Relaxed structures: Ga5N2P2As

Films of Ga5N2P2As with (100) faces were cut to different thicknesses. Each has the bulk's composition, and bare surfaces. Indices refer to the conventional cell of the ordered crystal (Imm2). On the tetragonal axes of the simpler crystal in which P and As aren't told apart, (100) is of the type {100}. The in-plane lattice was held at the bulk's, and all atoms relaxed.

The (100) surface of Ga5N2P2As (Imm2), 3.6 Å film, relaxed in HSE06:
20
Lattice="24.9806 0 0 0 3.6542 0 0 0 14.8217" pbc="T T F"
As 23.078 0 3.877
P 4.128 0 4.71
Ga 22.09 1.827 5.002
Ga 24.938 0 5.384
Ga 2.972 1.827 5.422
Ga 5.783 0 6.303
N 20.733 1.827 6.25
P 0.894 1.827 6.373
Ga 20.189 0 6.759
N 6.343 1.827 6.811
N 18.833 0 8.01
Ga 7.699 1.827 8.063
P 13.385 0 8.449
Ga 18.273 1.827 8.519
N 8.243 0 8.571
Ga 15.462 0 9.399
Ga 12.448 1.827 9.438
Ga 9.599 0 9.82
P 16.619 1.827 10.111
As 10.588 1.827 10.945

The (100) surface of Ga5N2P2As (Imm2), 3.6 Å film, relaxed in PBEsol:
20
Lattice="24.8795 0 0 0 3.6475 0 0 0 14.8217" pbc="T T F"
As 23.082 0 3.998
P 4.002 0 4.787
Ga 22.085 1.824 5.115
Ga 24.852 0 5.605
Ga 2.895 1.824 5.585
Ga 5.702 0 6.325
N 20.703 1.824 6.339
P 0.872 1.824 6.639
Ga 20.139 0 6.82
N 6.284 1.824 6.813
N 18.724 0 8.009
Ga 7.7 1.824 8.002
P 13.312 0 8.183
N 8.263 0 8.483
Ga 18.142 1.824 8.497
Ga 15.335 0 9.237
Ga 12.412 1.824 9.217
Ga 9.646 0 9.707
P 16.442 1.824 10.035
As 10.643 1.824 10.824

The (100) surface of Ga5N2P2As (Imm2), 3.6 Å film, relaxed in r2SCAN:
20
Lattice="24.9379 0 0 0 3.652 0 0 0 14.8217" pbc="T T F"
As 23.04 0 3.892
P 4.108 0 4.731
Ga 22.065 1.826 5.012
Ga 24.894 0 5.391
Ga 2.961 1.826 5.441
Ga 5.766 0 6.309
N 20.71 1.826 6.263
P 0.885 1.826 6.373
Ga 20.165 0 6.766
N 6.33 1.826 6.814
N 18.799 0 8.008
Ga 7.696 1.826 8.056
P 13.354 0 8.449
Ga 18.235 1.826 8.513
N 8.241 0 8.558
Ga 15.43 0 9.38
Ga 12.425 1.826 9.43
Ga 9.596 0 9.81
P 16.577 1.826 10.091
As 10.571 1.826 10.93

The (100) surface of Ga5N2P2As (Imm2), 5.5 Å film, relaxed in HSE06:
30
Lattice="24.9806 0 0 0 3.6542 0 0 0 16.6434" pbc="T T F"
As 23.463 0 6.088
P 4.093 0 6.166
P 13.89 0 6.168
N 8.141 0 6.707
N 18.96 0 6.664
Ga 2.869 1.827 6.734
Ga 12.642 1.827 6.701
Ga 18.227 1.827 6.735
Ga 7.447 1.827 6.834
Ga 22.198 1.827 6.849
Ga 5.222 0 8.322
Ga 9.256 0 8.322
Ga 14.993 0 8.322
Ga 19.977 0 8.322
Ga 24.641 0 8.322
P 1.133 1.827 8.322
N 6.173 1.827 8.322
As 10.822 1.827 8.322
P 16.439 1.827 8.322
N 20.925 1.827 8.322
Ga 7.447 1.827 9.809
Ga 22.198 1.827 9.794
N 8.141 0 9.937
Ga 2.869 1.827 9.909
Ga 12.642 1.827 9.943
Ga 18.227 1.827 9.908
N 18.96 0 9.98
P 4.093 0 10.477
P 13.89 0 10.476
As 23.463 0 10.555

The (100) surface of Ga5N2P2As (Imm2), 5.5 Å film, relaxed in PBEsol:
30
Lattice="24.8795 0 0 0 3.6475 0 0 0 16.6434" pbc="T T F"
As 23.383 0 6.082
P 4.082 0 6.162
P 13.841 0 6.167
N 18.905 0 6.65
N 8.116 0 6.686
Ga 2.859 1.824 6.749
Ga 12.596 1.824 6.717
Ga 18.157 1.824 6.744
Ga 7.407 1.824 6.829
Ga 22.118 1.824 6.849
Ga 5.173 0 8.322
Ga 9.204 0 8.322
Ga 14.912 0 8.322
Ga 19.9 0 8.322
Ga 24.525 0 8.322
P 1.116 1.824 8.322
N 6.133 1.824 8.322
As 10.765 1.824 8.322
P 16.359 1.824 8.322
N 20.837 1.824 8.322
Ga 7.407 1.824 9.815
Ga 22.118 1.824 9.794
Ga 2.859 1.824 9.894
Ga 12.596 1.824 9.926
Ga 18.157 1.824 9.899
N 8.116 0 9.957
N 18.905 0 9.994
P 4.082 0 10.481
P 13.841 0 10.477
As 23.383 0 10.561

The (100) surface of Ga5N2P2As (Imm2), 5.5 Å film, relaxed in r2SCAN:
30
Lattice="24.9379 0 0 0 3.652 0 0 0 16.6434" pbc="T T F"
As 23.422 0 6.094
P 4.078 0 6.171
P 13.863 0 6.175
N 8.133 0 6.704
N 18.939 0 6.66
Ga 2.86 1.826 6.738
Ga 12.623 1.826 6.707
Ga 18.198 1.826 6.734
Ga 7.432 1.826 6.83
Ga 22.163 1.826 6.846
Ga 5.201 0 8.322
Ga 9.245 0 8.322
Ga 14.969 0 8.322
Ga 19.948 0 8.322
Ga 24.6 0 8.322
P 1.127 1.826 8.322
N 6.159 1.826 8.322
As 10.801 1.826 8.322
P 16.41 1.826 8.322
N 20.89 1.826 8.322
Ga 7.432 1.826 9.813
Ga 22.163 1.826 9.798
N 8.133 0 9.939
Ga 2.86 1.826 9.906
Ga 12.623 1.826 9.936
Ga 18.198 1.826 9.909
N 18.939 0 9.984
P 4.078 0 10.472
P 13.863 0 10.468
As 23.422 0 10.55

The (100) surface of Ga5N2P2As (Imm2), 7.3 Å film, relaxed in HSE06:
40
Lattice="24.9806 0 0 0 3.6542 0 0 0 18.4651" pbc="T T F"
P 13.901 0 5.755
P 4.045 0 6.324
As 23.426 0 6.356
Ga 12.696 1.827 6.384
N 7.995 0 6.646
N 19.151 0 6.792
Ga 7.351 1.827 6.848
Ga 18.443 1.827 6.759
Ga 2.888 1.827 7.044
Ga 22.256 1.827 7.297
Ga 15.067 0 7.827
Ga 9.354 0 8.003
As 10.896 1.827 7.968
P 16.479 1.827 8.025
Ga 5.255 0 8.376
Ga 24.767 0 8.411
N 6.222 1.827 8.412
Ga 19.965 0 8.527
P 1.216 1.827 8.643
N 20.923 1.827 8.661
N 8.433 0 9.804
P 13.707 0 9.822
Ga 7.475 1.827 9.938
N 18.712 0 10.053
Ga 12.277 1.827 10.054
Ga 17.745 1.827 10.09
P 3.989 0 10.44
As 23.386 0 10.497
Ga 21.844 1.827 10.462
Ga 2.576 1.827 10.638
Ga 9.766 0 11.168
Ga 15.378 0 11.421
Ga 19.841 0 11.617
Ga 5.952 0 11.706
N 6.661 1.827 11.674
N 20.486 1.827 11.819
Ga 0.205 0 12.081
As 10.935 1.827 12.11
P 16.535 1.827 12.141
P 1.411 1.827 12.71

The (100) surface of Ga5N2P2As (Imm2), 7.3 Å film, relaxed in PBEsol:
40
Lattice="24.8795 0 0 0 3.6475 0 0 0 18.4651" pbc="T T F"
P 13.869 0 5.733
P 4.012 0 6.339
As 23.346 0 6.381
Ga 12.667 1.824 6.375
N 7.95 0 6.604
N 19.115 0 6.807
Ga 7.294 1.824 6.828
Ga 18.391 1.824 6.782
Ga 2.864 1.824 7.082
Ga 22.178 1.824 7.331
Ga 15 0 7.814
As 10.849 1.824 7.93
Ga 9.312 0 7.96
P 16.408 1.824 8.011
Ga 5.209 0 8.388
Ga 24.652 0 8.449
N 6.177 1.824 8.404
Ga 19.898 0 8.558
P 1.198 1.824 8.679
N 20.843 1.824 8.698
N 8.403 0 9.767
P 13.638 0 9.786
Ga 7.458 1.824 9.908
Ga 12.213 1.824 10.016
N 18.617 0 10.061
Ga 17.649 1.824 10.077
P 3.969 0 10.454
As 23.289 0 10.535
Ga 21.752 1.824 10.505
Ga 2.56 1.824 10.651
Ga 9.739 0 11.134
Ga 15.304 0 11.383
Ga 19.734 0 11.638
Ga 5.952 0 11.683
N 6.675 1.824 11.659
N 20.39 1.824 11.861
Ga 0.227 0 12.09
As 10.906 1.824 12.084
P 16.452 1.824 12.126
P 1.429 1.824 12.732

The (100) surface of Ga5N2P2As (Imm2), 7.3 Å film, relaxed in r2SCAN:
40
Lattice="24.9379 0 0 0 3.652 0 0 0 18.4651" pbc="T T F"
P 13.885 0 5.757
P 4.02 0 6.341
As 23.394 0 6.385
Ga 12.684 1.826 6.374
N 7.975 0 6.637
N 19.138 0 6.801
Ga 7.327 1.826 6.839
Ga 18.422 1.826 6.765
Ga 2.869 1.826 7.055
Ga 22.222 1.826 7.307
Ga 15.044 0 7.826
As 10.876 1.826 7.937
Ga 9.344 0 7.983
P 16.451 1.826 8.014
Ga 5.232 0 8.384
Ga 24.721 0 8.442
N 6.204 1.826 8.41
Ga 19.939 0 8.541
P 1.208 1.826 8.656
N 20.893 1.826 8.678
N 8.424 0 9.787
P 13.677 0 9.809
Ga 7.47 1.826 9.924
Ga 12.252 1.826 10.023
N 18.672 0 10.055
Ga 17.701 1.826 10.082
P 3.982 0 10.451
As 23.345 0 10.528
Ga 21.813 1.826 10.482
Ga 2.575 1.826 10.639
Ga 9.753 0 11.158
Ga 15.338 0 11.41
Ga 19.796 0 11.626
Ga 5.953 0 11.701
N 6.669 1.826 11.665
N 20.444 1.826 11.828
Ga 0.215 0 12.091
As 10.925 1.826 12.08
P 16.489 1.826 12.124
P 1.416 1.826 12.708
